Relaxed structures: GaS

A uniaxial stress strained a sheet of GaS in its plane, at right angles to a shortest lattice vector. Positive strain is tensile. The atoms and the rest of the lattice relaxed, so that the only stress is the imposed one.

A sheet of GaS, relaxed in PBE (VASP):
4
Lattice="0 3.6245 0 -3.1389 -1.8122 0 0 0 17.6563" pbc="T T F"
S -1.046 1.812 6.506
Ga -2.093 0 7.592
Ga -2.093 0 10.064
S -1.046 1.812 11.15

A sheet of GaS, relaxed in revPBE+D3(BJ) (GPAW):
4
Lattice="0 3.599 0 -3.1168 -1.7995 0 0 0 17.6563" pbc="T T F"
S -1.039 1.8 6.489
Ga -2.078 0 7.601
Ga -2.078 0 10.055
S -1.039 1.8 11.168

A sheet of GaS, -0.8% uniaxial strain in its plane, at right angles to a shortest lattice vector, relaxed in PBE (VASP):
4
Lattice="0 3.6316 0 -3.1141 -1.8158 0 0 0 17.6563" pbc="T T F"
S -1.041 1.816 6.501
Ga -2.073 0 7.593
Ga -2.073 0 10.064
S -1.041 1.816 11.155

A sheet of GaS, -0.8% uniaxial strain in its plane, at right angles to a shortest lattice vector, relaxed in revPBE+D3(BJ) (GPAW):
4
Lattice="0 3.6061 0 -3.092 -1.803 0 0 0 17.6563" pbc="T T F"
S -1.034 1.803 6.483
Ga -2.058 0 7.601
Ga -2.058 0 10.055
S -1.034 1.803 11.173

A sheet of GaS, +0.8% uniaxial strain in its plane, at right angles to a shortest lattice vector, relaxed in PBE (VASP):
4
Lattice="0 3.6181 0 -3.1643 -1.8091 0 0 0 17.6563" pbc="T T F"
S -1.052 1.809 6.511
Ga -2.112 0 7.592
Ga -2.112 0 10.064
S -1.052 1.809 11.145

A sheet of GaS, +0.8% uniaxial strain in its plane, at right angles to a shortest lattice vector, relaxed in revPBE+D3(BJ) (GPAW):
4
Lattice="0 3.5923 0 -3.1418 -1.7962 0 0 0 17.6563" pbc="T T F"
S -1.044 1.796 6.494
Ga -2.098 0 7.601
Ga -2.098 0 10.055
S -1.044 1.796 11.162

A sheet of GaS, +1.6% uniaxial strain in its plane, at right angles to a shortest lattice vector, relaxed in PBE (VASP):
4
Lattice="0 3.6124 0 -3.1894 -1.8062 0 0 0 17.6563" pbc="T T F"
S -1.058 1.806 6.516
Ga -2.132 0 7.592
Ga -2.132 0 10.064
S -1.058 1.806 11.14

A sheet of GaS, +1.6% uniaxial strain in its plane, at right angles to a shortest lattice vector, relaxed in revPBE+D3(BJ) (GPAW):
4
Lattice="0 3.5861 0 -3.1668 -1.7931 0 0 0 17.6563" pbc="T T F"
S -1.049 1.793 6.499
Ga -2.118 0 7.601
Ga -2.118 0 10.055
S -1.049 1.793 11.157

A sheet of GaS, +1.6% uniaxial strain in its plane, at right angles to a shortest lattice vector, relaxed in r2SCAN (GPAW):
4
Lattice="0 3.5866 0 -3.1674 -1.7933 0 0 0 17.6563" pbc="T T F"
S -1.05 1.793 6.537
Ga -2.117 0 7.606
Ga -2.117 0 10.05
S -1.05 1.793 11.119

A sheet of GaS, +1.6% uniaxial strain in its plane, at right angles to a shortest lattice vector, other dimensions held, relaxed in PBE (VASP):
4
Lattice="0 3.6248 0 -3.1894 -1.8124 0 0 0 17.6563" pbc="T T F"
S -1.059 1.812 6.519
Ga -2.131 0 7.592
Ga -2.131 0 10.064
S -1.059 1.812 11.137

A sheet of GaS, +1.6% uniaxial strain in its plane, at right angles to a shortest lattice vector, other dimensions held, relaxed in revPBE+D3(BJ) (GPAW):
4
Lattice="0 3.5991 0 -3.1668 -1.7995 0 0 0 17.6563" pbc="T T F"
S -1.05 1.8 6.503
Ga -2.116 0 7.601
Ga -2.116 0 10.056
S -1.05 1.8 11.154
